Relaxed structures: HfTa2C

The Hf and Ta atoms of HfTa2C were arranged in different patterns on the sites that they share. All patterns used one cell of 8 atoms with 6 of these sites, and the atoms and the lattice relaxed.

HfTa2C (Cmmm), Cmmm order with 67% unlike pairs, relaxed in r2SCAN (VASP):
{"group": "Cmmm", "cell": {"a": 4.79, "b": 8.673, "c": 3.086}, "sites": [["C", "2b", 0, 0.5, 0], ["Hf", "2a", 0, 0, 0], ["Ta", "4j", 0, 0.329, 0.5]]}

HfTa2C (Cmmm), Cmmm order with 67% unlike pairs, relaxed in PBEsol (GPAW):
{"group": "Cmmm", "cell": {"a": 4.744, "b": 8.662, "c": 3.061}, "sites": [["C", "2b", 0, 0.5, 0], ["Hf", "2a", 0, 0, 0], ["Ta", "4j", 0, 0.3287, 0.5]]}

HfTa2C (Cmcm), relaxed in PBEsol (GPAW):
{"group": "Cmcm", "cell": {"a": 4.616, "b": 8.88, "c": 6.11}, "sites": [["C", "4b", 0, 0.5, 0], ["Hf", "4c", 0, 0.3207, 0.75], ["Ta", "4a", 0, 0, 0], ["Ta", "4c", 0, 0.3399, 0.25]]}

HfTa2C (Amm2), relaxed in r2SCAN (VASP):
{"group": "Amm2", "cell": {"a": 3.063, "b": 4.669, "c": 8.873}, "sites": [["C", "2a", 0, 0, 0.4966], ["Hf", "2b", 0.5, 0, 0.672], ["Ta", "2a", 0, 0, 0.999], ["Ta", "2b", 0.5, 0, 0.3324]]}

HfTa2C (Amm2), relaxed in PBEsol (GPAW):
{"group": "Amm2", "cell": {"a": 3.05, "b": 4.617, "c": 8.868}, "sites": [["C", "2a", 0, 0, 0.4965], ["Hf", "2b", 0.5, 0, 0.6727], ["Ta", "2a", 0, 0, 0.9985], ["Ta", "2b", 0.5, 0, 0.3324]]}

HfTa2C (Cmmm), Cmmm order with 44% unlike pairs, relaxed in r2SCAN (VASP):
{"group": "Cmmm", "cell": {"a": 4.666, "b": 8.855, "c": 6.147}, "sites": [["C", "4l", 0, 0.5, 0.2414], ["Hf", "4j", 0, 0.3314, 0.5], ["Ta", "4i", 0, 0.3301, 0], ["Ta", "4k", 0, 0, 0.2476]]}

HfTa2C (Cmmm), Cmmm order with 44% unlike pairs, relaxed in PBEsol (GPAW):
{"group": "Cmmm", "cell": {"a": 4.616, "b": 8.846, "c": 6.12}, "sites": [["C", "4l", 0, 0.5, 0.2415], ["Hf", "4j", 0, 0.3306, 0.5], ["Ta", "4i", 0, 0.3299, 0], ["Ta", "4k", 0, 0, 0.2465]]}
